Relaxed structures: Pb2SeSO6

In Pb2SeSO6, every Pb atom was replaced by Ge, Sr or Cd. Each began in the structure of Pb2SeSO6, and the atoms and the lattice relaxed within its symmetry.

Cd2SeSO6 (Pm), held on the lattice of Pb2SeSO6, relaxed in PBEsol (VASP):
{"group": "Pm", "cell": {"a": 4.495, "b": 5.408, "c": 6.445, "beta": 106.49}, "sites": [["Cd", "1a", 0.4113, 0, 0.67], ["Cd", "1b", 0.5707, 0.5, 0.322], ["O", "1a", 0.7305, 0, 0.1044], ["O", "1b", 0.3106, 0.5, 0.9138], ["O", "2c", 0.1855, 0.2218, 0.3346], ["O", "2c", 0.8055, 0.2642, 0.6524], ["S", "1a", 0.0827, 0, 0.1709], ["Se", "1b", 0.912, 0.5, 0.845]]}
